Relaxed structures: Ta5Ga3

Films of Ta5Ga3 were cut with (100) or (101) faces. Each has the bulk's composition, and bare surfaces. The in-plane lattice was held at the bulk's, and all atoms relaxed.

Ta5Ga3 (I4/mcm), relaxed in PBEsol:
{"group": "I4/mcm", "cell": {"a": 10.16, "c": 5.062}, "sites": [["Ga", "4a", 0, 0, 0.25], ["Ga", "8h", 0.1656, 0.3344, 0.5], ["Ta", "4b", 0, 0.5, 0.25], ["Ta", "16k", 0.0757, 0.2217, 0]]}

The (100) surface of Ta5Ga3 (I4/mcm), 10.2 Å film, relaxed in r2SCAN:
32
Lattice="10.205 0 0 0 5.0981 0 0 0 22.5855" pbc="T T F"
Ta 5.829 0 6.764
Ta 4.376 2.549 6.764
Ga 8.434 0 6.984
Ga 1.771 2.549 6.984
Ta 2.971 0 7.854
Ta 7.234 2.549 7.854
Ta 0 1.275 8.668
Ta 0 3.824 8.668
Ga 5.103 1.275 8.942
Ga 5.103 3.824 8.942
Ta 7.388 0 9.524
Ta 2.817 2.549 9.524
Ga 1.714 0 10.35
Ga 8.492 2.549 10.35
Ta 4.31 0 11.136
Ta 5.895 2.549 11.136
Ta 9.412 0 11.45
Ta 0.793 2.549 11.45
Ga 6.816 0 12.235
Ga 3.389 2.549 12.235
Ta 2.286 0 13.061
Ta 7.919 2.549 13.061
Ga 0 1.275 13.643
Ga 0 3.824 13.643
Ta 5.103 1.275 13.918
Ta 5.103 3.824 13.918
Ta 8.073 0 14.732
Ta 2.132 2.549 14.732
Ga 3.332 0 15.602
Ga 6.873 2.549 15.602
Ta 0.727 0 15.821
Ta 9.478 2.549 15.821

The (100) surface of Ta5Ga3 (I4/mcm), 10.2 Å film, relaxed in PBEsol:
32
Lattice="10.1601 0 0 0 5.0619 0 0 0 22.5855" pbc="T T F"
Ta 5.793 0 6.786
Ta 4.367 2.531 6.786
Ga 8.405 0 6.989
Ga 1.755 2.531 6.989
Ta 2.948 0 7.871
Ta 7.212 2.531 7.871
Ta 0 1.265 8.69
Ta 0 3.796 8.69
Ga 5.08 1.265 8.959
Ga 5.08 3.796 8.959
Ta 7.366 0 9.519
Ta 2.794 2.531 9.519
Ga 1.711 0 10.367
Ga 8.449 2.531 10.367
Ta 4.289 0 11.143
Ta 5.871 2.531 11.143
Ta 9.369 0 11.443
Ta 0.791 2.531 11.443
Ga 6.791 0 12.219
Ga 3.369 2.531 12.219
Ta 2.286 0 13.067
Ta 7.874 2.531 13.067
Ga 0 1.265 13.626
Ga 0 3.796 13.626
Ta 5.08 1.265 13.896
Ta 5.08 3.796 13.896
Ta 8.028 0 14.714
Ta 2.132 2.531 14.714
Ga 3.325 0 15.597
Ga 6.835 2.531 15.597
Ta 0.713 0 15.8
Ta 9.447 2.531 15.8

The (101) surface of Ta5Ga3 (I4/mcm), 11.3 Å film, relaxed in r2SCAN:
40
Lattice="7.653 -0.0021 0 -0.847 7.606 0 0 0 23.641" pbc="T T F"
Ta 1.228 1.933 6.93
Ga 6.343 1.174 6.982
Ga 4.864 4.842 6.994
Ta 2.22 4.653 7.233
Ta -0.667 6.49 7.347
Ga 1.861 7.435 7.431
Ta 3.894 2.335 7.567
Ta 7.029 3.678 8.123
Ta 4.194 7.007 8.61
Ga 1.692 3.065 9.339
Ta 0.286 0.742 9.385
Ga 5.566 1.891 9.538
Ta 1.29 5.677 9.451
Ta 4.103 4.198 9.714
Ga 6.254 5.805 9.968
Ta 3.098 0.998 10.22
Ta 7.112 3.469 11.068
Ga 3.126 6.358 11.406
Ta 6.162 0.339 11.681
Ga 4.633 2.576 11.821
Ta 0.452 6.458 11.821
Ta 2.241 3.849 11.96
Ga 0.905 1.498 12.235
Ta 5.247 5.138 12.573
Ta 3.234 0.877 13.421
Ga 0.01 4.545 13.673
Ta 6.303 2.228 13.927
Ga 3.849 3.427 14.103
Ta -0.416 7.204 14.19
Ta 2.443 5.66 14.256
Ga 4.596 7.313 14.302
Ta 1.433 2.631 15.031
Ta 5.463 5.079 15.518
Ta 4.475 1.815 16.074
Ga 2.115 0.36 16.21
Ta 0.608 5.348 16.294
Ta 6.964 0.407 16.408
Ga 6.86 3.056 16.647
Ga 3.051 4.121 16.659
Ta 3.522 6.727 16.711

The (101) surface of Ta5Ga3 (I4/mcm), 11.3 Å film, relaxed in PBEsol:
40
Lattice="7.6171 0 0 -0.841 7.5705 0 0 0 23.641" pbc="T T F"
Ga 6.295 1.16 6.998
Ta 1.217 1.928 6.979
Ga 4.838 4.841 7.025
Ta 2.197 4.638 7.275
Ta -0.64 6.464 7.385
Ga 1.883 7.402 7.433
Ta 3.867 2.342 7.595
Ta 6.986 3.661 8.142
Ta 4.173 6.98 8.653
Ta 0.281 0.735 9.393
Ga 1.672 3.053 9.374
Ga 5.538 1.886 9.55
Ta 1.283 5.665 9.468
Ta 4.075 4.181 9.728
Ga 6.218 5.773 9.978
Ta 3.084 0.993 10.23
Ta 7.074 3.455 11.077
Ga 3.116 6.332 11.416
Ta 6.134 0.337 11.673
Ga 4.608 2.561 11.821
Ta 0.451 6.426 11.821
Ta 2.229 3.832 11.968
Ga 0.904 1.495 12.225
Ta 5.224 5.111 12.564
Ta 3.218 0.873 13.411
Ga 0.005 4.516 13.663
Ta 6.277 2.21 13.913
Ga 3.834 3.411 14.091
Ta 2.43 5.629 14.248
Ta -0.398 7.169 14.173
Ga 4.58 7.268 14.267
Ta 1.43 2.616 14.988
Ta 5.438 5.046 15.499
Ta 4.472 1.8 16.046
Ga 2.103 0.387 16.208
Ta 0.609 5.346 16.256
Ta 6.938 0.394 16.366
Ga 6.848 3.042 16.616
Ga 3.03 4.083 16.643
Ta 3.512 6.692 16.662
